Ni4PtGeSi2 (Pmm2)

Ni4PtGeSi2 was built from Ni2GeSi (Pmm2; itself made from NiSi by substitution) by making a 1 + 1 superlattice of Ge and Pt (100) planes ({100} on the underlying tetragonal axes).

The geometry is from PBE (VASP, 500 eV cutoff) under symmetry constraints. Values from the machine-learned potential PET-OMat-S follow a separate relaxation.

Computing times, on virtual CPUs of a shared server
Method | k-points | One run
PBE (VASP) | 12×8×6 | not given
r2SCAN (GPAW) | 12×8×6 | 5.3 min on 8 CPUs
PET-OMat-S | n/a | under 1 s on 1 CPU
One run is the wall time to compute the 8-atom cell from scratch, at fixed geometry with those k-points, plus any analysis of its bands, orbitals and charges, which differs between methods.

The cell's proportions changed by 28% as it relaxed. The density of states is a broadened average over interpolated bands, and can be 20% or more from the value at the Fermi level itself. The properties listed below are for a state with no moment on Ni. A review of the runs doubts the density of states, as the average over energy may be far from the value at the Fermi level itself, and can even change the other way.

The crystal is orthorhombic (Pmm2). Its primitive cell in POSCAR format:
Ni4PtGeSi2
1.0
2.8226 0 0
0 5.2845 0
0 0 6.719
Si Ni Pt Ge
2 4 1 1
Direct
0.5 0.1768 0.2234
0.5 0.1768 0.7766
0 0.405 0
0 0.2869 0.5
0.5 0.6132 0.2753
0.5 0.6132 0.7247
0 0.8973 0
0 0.8306 0.5

Property | Method and value
Formation energy (eV/atom) | PBE gives −0.297, PET-OMat-S gives −0.307
Volume per atom (Å³) | PBE gives 12.53, PET-OMat-S gives 12.40
Bulk modulus (GPa) | PET-OMat-S gives 163
Density of states within 0.4 eV of E_F (states/eV per atom) | PBE gives 0.60

It has no band gap in PBE.

At 0 K, PET-OMat-S finds it unstable, with imaginary vibration in a supercell of 32 atoms (down to 28i cm⁻¹).